Hexagonal ZrZn2Ga from first principles

This crystal was derived from ZrCu2Ga (P63/mmc) by replacing Cu by Zn.

Method
VASP relaxed the cell in r2SCAN, with PBE PAW potentials (Zn, Ga_d, Zr_sv), a 500 eV cutoff, Gaussian smearing of 0.1 eV. That geometry also served for r2SCAN-L (VASP). A copy was also relaxed with the machine-learned potential PET-MAD-S 1.6.

Computing times, on virtual CPUs of a shared Intel Xeon server
Method | k-points | One run
r2SCAN (VASP) | 11×11×5 | 3.8 min on 4 CPUs
r2SCAN-L (VASP) | 11×11×5 | 22 min on 2 CPUs
PET-MAD-S 1.6 | n/a | under 1 s on 1 CPU
One run is the wall time to compute the 8-atom cell from scratch, at fixed geometry with those k-points, plus any analysis of its bands, orbitals and charges, which differs between methods.

A machine-learned potential finds that this structure, once disturbed, distorts and gains at least 81 meV per atom. r2SCAN-L is an orbital-free form of r2SCAN, which takes the density's Laplacian in place of the kinetic energy density. The density of states is a broadened average over interpolated bands, and can be 20% or more from the value at the Fermi level itself.

Structure
The crystal is hexagonal, P63/mmc (No. 194), with a = 4.214 Å, c = 8.736 Å. Its sites are Zn 4f (2/3, 1/3, 0.086); Ga 2a (0, 0, 0); Zr 2c (1/3, 2/3, 1/4).

Properties
Property | r2SCAN | PET-MAD-S 1.6 | r2SCAN-L
Formation energy (eV/atom) | −0.178 | −0.207 | n/a
Volume per atom (Å³) | 16.79 | 16.81 | n/a
Density of states at E_F (states/eV per atom) | 0.60 | n/a | 0.66

It has no band gap in r2SCAN, and the states at the Fermi level are mainly Zr d.

Stability
At 0 K, PET-MAD-S 1.6 finds it unstable against strain.